Relaxed structures: TaSnTe4

Shear strain was applied to TaSnTe4 between [11-20] and [0001]. The strain is the decrease of the right angle between them, in hundredths of a radian. Only the atoms relaxed in the strained cells.

TaSnTe4 (P-6m2), relaxed in rev-vdW-DF2 (VASP):
{"group": "P-6m2", "cell": {"a": 3.701, "c": 14.77}, "sites": [["Sn", "1e", "2/3", "1/3", 0], ["Ta", "1d", "1/3", "2/3", 0.5], ["Te", "2h", "1/3", "2/3", 0.15], ["Te", "2i", "2/3", "1/3", 0.3763]]}

TaSnTe4 (P-6m2), +1.5% shear strain between [11-20] and [0001], relaxed in rev-vdW-DF2 (VASP):
{"group": "C2", "cell": {"a": 3.701, "b": 6.41, "c": 14.772, "beta": 90.86}, "sites": [["Sn", "2a", 0, 0.6664, 0], ["Ta", "2b", 0, 0.3335, 0.5], ["Te", "4c", 0.0068, 0.6669, 0.6237], ["Te", "4c", 0.0079, 0.3332, 0.1501]]}

TaSnTe4 (P-6m2), +3% shear strain between [11-20] and [0001], relaxed in rev-vdW-DF2 (VASP):
{"group": "C2", "cell": {"a": 3.701, "b": 6.41, "c": 14.774, "beta": 91.72}, "sites": [["Sn", "2a", 0, 0.6683, 0], ["Ta", "2b", 0, 0.3316, 0.5], ["Te", "4c", 0.0137, 0.665, 0.6237], ["Te", "4c", 0.0159, 0.3351, 0.1501]]}

TaSnTe4 (P-6m2), +4.5% shear strain between [11-20] and [0001], relaxed in rev-vdW-DF2 (VASP):
{"group": "C2", "cell": {"a": 3.702, "b": 6.41, "c": 14.776, "beta": 92.58}, "sites": [["Sn", "2a", 0, 0.6735, 0], ["Ta", "2b", 0, 0.3264, 0.5], ["Te", "4c", 0.0206, 0.6598, 0.6238], ["Te", "4c", 0.0243, 0.3402, 0.1501]]}
